Tetragonal Ba2CoNi3P8 from first principles

This crystal was derived from BaNi2P4 (I4/mmm) by replacing 25% of the Ni by Cu in an ordered pattern, then replacing Cu by Co.

VASP relaxed the cell in r2SCAN, with PBE PAW potentials (P, Co, Ni, Ba_sv_GW), a 520 eV cutoff, Gaussian smearing of 0.1 eV. That geometry also served for the hybrid HSE06 (VASP). A copy was also relaxed with the machine-learned potential SevenNet-l3i5.

Computing times, on virtual CPUs of a shared Intel Xeon server
Method | k-points | One run
r2SCAN (VASP) | 6×5×5 | not given
HLE17 (VASP) | 6×5×5 | not given
HSE06 (VASP) | 6×6×6 | not given
SevenNet-l3i5 | n/a | under 1 s on 1 CPU
PBEsol+DMFT (w2dynamics) | 6×6×6 | 9.7 min on 16 CPUs
One run is the wall time to compute the 14-atom cell from scratch, at fixed geometry with those k-points, plus any analysis of its bands, orbitals and charges, which differs between methods. HSE06 (VASP) takes its exact exchange from every second k-point along each axis. DMFT's k-points and times are for primitive cells, which can have fewer atoms, and one run covers its bands and all the iterations of its loop.

The properties listed below are for a state with no moment on Co or Ni. The formation energy's elemental references include orthorhombic P. HSE06 tends to make a metal's bands too wide and its moments too large, so a GGA is often nearer to measurement. The density of states is a broadened average over interpolated bands, and can be 20% or more from the value at the Fermi level itself.

Formation energy (eV/atom): r2SCAN gives −0.739, SevenNet-l3i5 gives −0.694
Volume per atom (Å³): r2SCAN gives 17.39, SevenNet-l3i5 gives 17.72
Bulk modulus (GPa): SevenNet-l3i5 gives 93
Density of states within 0.4 eV of E_F (states/eV per atom): r2SCAN gives 0.45, HSE06 gives 0.32

It has no band gap in r2SCAN, and the states at the Fermi level are mainly Ni d, Co d and P p. It has none in HSE06 either. Dynamical mean-field theory (PBEsol+DMFT in w2dynamics; U = 7.3 eV and J = 0.88 eV on Co d; U = 8.5 eV and J = 0.93 eV on Ni d; a static U of 2 eV on P p) describes the paramagnet at 600 K. Such results depend on U and J, and some true Mott insulators stay metals. The paramagnet is a Fermi liquid. It has a mass enhancement of 1.2 and no large unscreened d moment.

At 0 K, SevenNet-l3i5 finds no imaginary vibration at the zone centre.

{"space_group": "P-4m2 (No. 115)", "abc_angstrom": [6.526, 6.526, 5.717], "angles": [90, 90, 90], "sites": [["P", "4j", 0.2546, 0, 0.2432], ["P", "4k", 0.5, 0.2423, 0.2482], ["Co", "1a", 0, 0, 0], ["Ni", "1c", 0.5, 0.5, 0.5], ["Ni", "1b", 0.5, 0.5, 0], ["Ni", "1d", 0, 0, 0.5], ["Ba", "2g", 0, 0.5, 0.2536]]}